Relaxed structures: MoAl2

In MoAl2, one Al atom in 36 (site 2 of 3) was replaced by Ga or Cd. All runs used one cell of 54 atoms, in which the atoms and the lattice relaxed.

Ga substituting for Al (site 2 of 3) in MoAl2 (Cmmm), 1 in 36, relaxed in r2SCAN:
{"group": "Cmmm", "cell": {"a": 12.057, "b": 12.294, "c": 10.95}, "sites": [["Al", "2c", 0, 0.5, 0.5], ["Al", "4g", 0.1782, 0.5, 0], ["Al", "4i", 0, 0.3337, 0], ["Al", "4j", 0, 0.1664, 0.5], ["Al", "4k", 0, 0, 0.3333], ["Al", "4l", 0, 0.5, 0.1666], ["Al", "8n", 0, 0.1668, 0.1674], ["Al", "8n", 0, 0.334, 0.3335], ["Al", "8o", 0.1777, 0.5, 0.3336], ["Al", "8p", 0.1801, 0.1668, 0], ["Al", "16r", 0.1795, 0.1662, 0.3331], ["Ga", "2a", 0, 0, 0], ["Mo", "4h", 0.1473, 0, 0.5], ["Mo", "8o", 0.1471, 0, 0.1668], ["Mo", "8q", 0.1467, 0.3324, 0.5], ["Mo", "16r", 0.1464, 0.3323, 0.1667]]}

Ga substituting for Al (site 2 of 3) in MoAl2 (Cmmm), 1 in 36, relaxed in PBE:
{"group": "Cmmm", "cell": {"a": 12.112, "b": 12.37, "c": 11.025}, "sites": [["Al", "2c", 0, 0.5, 0.5], ["Al", "4g", 0.1785, 0.5, 0], ["Al", "4i", 0, 0.3335, 0], ["Al", "4j", 0, 0.1665, 0.5], ["Al", "4k", 0, 0, 0.3334], ["Al", "4l", 0, 0.5, 0.1665], ["Al", "8n", 0, 0.1669, 0.1673], ["Al", "8n", 0, 0.3339, 0.3335], ["Al", "8o", 0.178, 0.5, 0.3337], ["Al", "8p", 0.18, 0.1669, 0], ["Al", "16r", 0.1795, 0.1663, 0.3332], ["Ga", "2a", 0, 0, 0], ["Mo", "4h", 0.1471, 0, 0.5], ["Mo", "8o", 0.147, 0, 0.167], ["Mo", "8q", 0.1466, 0.3326, 0.5], ["Mo", "16r", 0.1464, 0.3326, 0.1667]]}

Cd substituting for Al (site 2 of 3) in MoAl2 (Cmmm), 1 in 36, relaxed in r2SCAN:
{"group": "Cmmm", "cell": {"a": 12.041, "b": 12.222, "c": 11.093}, "sites": [["Al", "2b", 0, 0.5, 0], ["Al", "4g", 0.1658, 0, 0], ["Al", "4h", 0.1642, 0.5, 0.5], ["Al", "4j", 0, 0.3293, 0.5], ["Al", "4k", 0, 0, 0.1666], ["Al", "4l", 0, 0.5, 0.335], ["Al", "8n", 0, 0.3283, 0.1667], ["Al", "8o", 0.163, 0.5, 0.167], ["Al", "8o", 0.1642, 0, 0.3296], ["Al", "8q", 0.1638, 0.1834, 0.5], ["Al", "16r", 0.1651, 0.1821, 0.1632], ["Cd", "2d", 0, 0, 0.5], ["Mo", "4i", 0, 0.1486, 0], ["Mo", "8n", 0, 0.1564, 0.326], ["Mo", "8p", 0.1709, 0.3552, 0], ["Mo", "16r", 0.1761, 0.3547, 0.3326]]}

Cd substituting for Al (site 2 of 3) in MoAl2 (Cmmm), 1 in 36, relaxed in PBE:
{"group": "Cmmm", "cell": {"a": 12.18, "b": 12.244, "c": 11.147}, "sites": [["Al", "2c", 0, 0.5, 0.5], ["Al", "4g", 0.1757, 0.5, 0], ["Al", "4i", 0, 0.3319, 0], ["Al", "4j", 0, 0.1661, 0.5], ["Al", "4k", 0, 0, 0.3343], ["Al", "4l", 0, 0.5, 0.1656], ["Al", "8n", 0, 0.1654, 0.1704], ["Al", "8n", 0, 0.335, 0.3334], ["Al", "8o", 0.1747, 0.5, 0.3355], ["Al", "8p", 0.1815, 0.1653, 0], ["Al", "16r", 0.1809, 0.166, 0.3358], ["Cd", "2a", 0, 0, 0], ["Mo", "4h", 0.1484, 0, 0.5], ["Mo", "8o", 0.1548, 0, 0.176], ["Mo", "8q", 0.145, 0.3309, 0.5], ["Mo", "16r", 0.1455, 0.3293, 0.1672]]}
